Relaxed structures: RhIrO4

A uniaxial stress strained RhIrO4 along [001]. Positive strain is tensile. Indices refer to the conventional cell of the ordered crystal (Cmmm). On the tetragonal axes of the simpler crystal in which Rh and Ir aren't told apart, [001] is of the type <001>. The atoms and the rest of the lattice relaxed, so that the only stress is the imposed one.

RhIrO4 (Cmmm), -0.8% uniaxial strain along [001], relaxed in PBEsol:
{"group": "Cmmm", "cell": {"a": 6.314, "b": 6.37, "c": 3.093}, "sites": [["Ir", "2a", 0, 0, 0], ["O", "4g", 0.1953, 0.5, 0], ["O", "4j", 0, 0.1911, 0.5], ["Rh", "2c", 0, 0.5, 0.5]]}

RhIrO4 (Cmmm), +0.8% uniaxial strain along [001], relaxed in PBEsol:
{"group": "Cmmm", "cell": {"a": 6.281, "b": 6.332, "c": 3.142}, "sites": [["Ir", "2a", 0, 0, 0], ["O", "4g", 0.1938, 0.5, 0], ["O", "4j", 0, 0.1895, 0.5], ["Rh", "2c", 0, 0.5, 0.5]]}

RhIrO4 (Cmmm), +1.6% uniaxial strain along [001], relaxed in PBEsol:
{"group": "Cmmm", "cell": {"a": 6.265, "b": 6.315, "c": 3.167}, "sites": [["Ir", "2a", 0, 0, 0], ["O", "4g", 0.1931, 0.5, 0], ["O", "4j", 0, 0.1887, 0.5], ["Rh", "2c", 0, 0.5, 0.5]]}

RhIrO4 (Cmmm), +1.6% uniaxial strain along [001], other dimensions held, relaxed in PBEsol:
{"group": "Cmmm", "cell": {"a": 6.297, "b": 6.351, "c": 3.167}, "sites": [["Ir", "2a", 0, 0, 0], ["O", "4g", 0.1936, 0.5, 0], ["O", "4j", 0, 0.1888, 0.5], ["Rh", "2c", 0, 0.5, 0.5]]}
